Crystal record: Na2CrV2O8 (Pba2)

The starting structure is that of K2V3O8 (P4bm), with the V on one of its sites replaced by Cr, and K replaced by Na.

Method
VASP relaxed the atoms and the lattice in PBE+U, with PBE PAW potentials (O, Na_pv, V_pv, Cr_pv), a 520 eV cutoff, Gaussian smearing of 0.05 eV, U = 3.25 eV on V d, U = 3.7 eV on Cr d and 3×3×5 k-points along the computed cell's own vectors. r2SCAN was run once at that geometry, with no U, from the same starting spins. Its potential for Cr has the 3p shell in the core. The spins are collinear and spin–orbit coupling is left out, so no moment has an orbital part. An atom's moment is the part within a sphere round it, so the atoms' moments needn't add up to the cell's. In a test, such moments on V to Ni lay typically 0.2 to 0.4 μB from measured ordered moments. In a test, a search of spin orders like the one below ended with antiparallel spins for three in four known antiferromagnets, and with parallel ones for seven in eight ferromagnets.

Computing times, on virtual CPUs of a shared server
Method | k-points | Work | Runs | Total CPU time
PBE+U (VASP) | 3×3×5 | 1 cell of 26 atoms, relaxed | 30 | 29 h
r2SCAN (VASP) | 3×3×5 | 1 cell of 26 atoms, fixed geometry | 1 | 2.2 h
A total includes any relaxation, mostly from another method's geometry, and further runs for band edges, spin states, other properties or references, whose cells and meshes can differ.

The PBE+U formation energy is against the pure elements, each relaxed by the same method but with no U on V or Cr. It includes the fitted corrections of Wang et al. (2021) that the Materials Project uses: −0.687 eV for each O, −1.700 eV for each V and −1.999 eV for each Cr. In a test on known compounds, such values lay typically 0.05 eV per atom from measured enthalpies, and over 0.18 in one case of ten. It doesn't show whether the crystal is stable against other compounds.

Structure
The crystal is orthorhombic, Pba2 (No. 32), with a = 8.938 Å, b = 8.976 Å, c = 5.285 Å. These and the sites are of the conventional cell, and the computed one has 26 atoms.

Element | Site | Position | Spin moment in PBE+U (μB) | Spin moment in r2SCAN (μB)
O | 2a | 0, 0, 0.9389 | −0.10 | −0.07
O | 2b | 0, 1/2, 0.5613 | 0.00 | 0.01
O | 4c | 0.3326, 0.1339, 0.9611 | −0.01 | −0.01
O | 4c | 0.1838, 0.0799, 0.5022 | −0.03 | −0.02
O | 4c | 0.4053, 0.3071, 0.5431 | −0.01 | 0.00
Na | 4c | 0.2910, 0.3924, 0.1467 | 0.00 | 0.00
V | 4c | 0.3546, 0.1316, 0.6484 | 0.05 | 0.06
Cr | 2a | 0, 0, 0.6217 | 2.04 | 1.92

Results
Net spin moment of the 26-atom cell: PBE+U gives 4.00 μB, r2SCAN gives 3.99 μB
Formation energy: PBE+U gives −2.229 eV/atom
Volume: PBE+U gives 16.31 Å³ per atom

In PBE+U the state given has parallel spins, and a gap at the computed k-points. Its spins started with sizes of 3 μB on V and 4 μB on Cr. The crystal was first relaxed from a start with parallel spins, and one other pattern of signs was then tried at that geometry. The first state was taken further. The other had antiparallel spins that cancel, and lay 21 meV per atom of Cr above it. An order that wasn't tried may lie lower. While the symmetry was kept, the lowest of these states had partly filled d levels and no gap. So it was relaxed again with no symmetry, which lets the d orbitals fill otherwise. That lowered it by 52 meV per atom, and gave the structure and values here. The orders weren't compared again. Any distortions of under 0.02 Å were then averaged out. The crystal started in the space group P4bm and ended in Pba2. That change may belong to this one state at 0 K, and need not be seen in a sample.